Relaxed structures: Zr2Co2Cu

In Zr2Co2Cu, every Cu atom was replaced by Li, Ag or Au. Each began in the structure of Zr2Co2Cu, and the atoms and the lattice relaxed within its symmetry.

Zr2Co2Cu (Immm), relaxed in PBEsol (VASP):
{"group": "Immm", "cell": {"a": 3.952, "b": 5.113, "c": 7.373}, "sites": [["Co", "4g", 0, 0.279, 0], ["Cu", "2b", 0, 0.5, 0.5], ["Zr", "4i", 0, 0, 0.2908]]}

Zr2Co2Li (Immm), relaxed in PBEsol (VASP):
{"group": "Immm", "cell": {"a": 4.013, "b": 5.206, "c": 7.242}, "sites": [["Co", "4g", 0, 0.2815, 0], ["Li", "2b", 0, 0.5, 0.5], ["Zr", "4i", 0, 0, 0.2893]]}

Zr2Co2Ag (Immm), relaxed in r2SCAN (VASP):
{"group": "Immm", "cell": {"a": 4.186, "b": 5.3, "c": 7.366}, "sites": [["Ag", "2b", 0, 0.5, 0.5], ["Co", "4g", 0, 0.2954, 0], ["Zr", "4i", 0, 0, 0.2868]]}

Zr2Co2Ag (Immm), relaxed in PBEsol (VASP):
{"group": "Immm", "cell": {"a": 4.143, "b": 5.261, "c": 7.304}, "sites": [["Ag", "2b", 0, 0.5, 0.5], ["Co", "4g", 0, 0.2921, 0], ["Zr", "4i", 0, 0, 0.2886]]}

Zr2Co2Au (Immm), spin-polarized, relaxed in PBEsol (VASP):
{"group": "Immm", "cell": {"a": 4.131, "b": 5.239, "c": 7.347}, "sites": [["Au", "2b", 0, 0.5, 0.5], ["Co", "4g", 0, 0.2921, 0], ["Zr", "4i", 0, 0, 0.2888]]}

Zr2Co2Ag (Immm), held on the lattice of Zr2Co2Cu, relaxed in r2SCAN (VASP):
{"group": "Immm", "cell": {"a": 3.988, "b": 5.153, "c": 7.415}, "sites": [["Ag", "2b", 0, 0.5, 0.5], ["Co", "4g", 0, 0.2928, 0], ["Zr", "4i", 0, 0, 0.2894]]}

Zr2Co2Ag (Immm), held on the lattice of Zr2Co2Cu, relaxed in PBEsol (VASP):
{"group": "Immm", "cell": {"a": 3.952, "b": 5.113, "c": 7.373}, "sites": [["Ag", "2b", 0, 0.5, 0.5], ["Co", "4g", 0, 0.2906, 0], ["Zr", "4i", 0, 0, 0.2904]]}
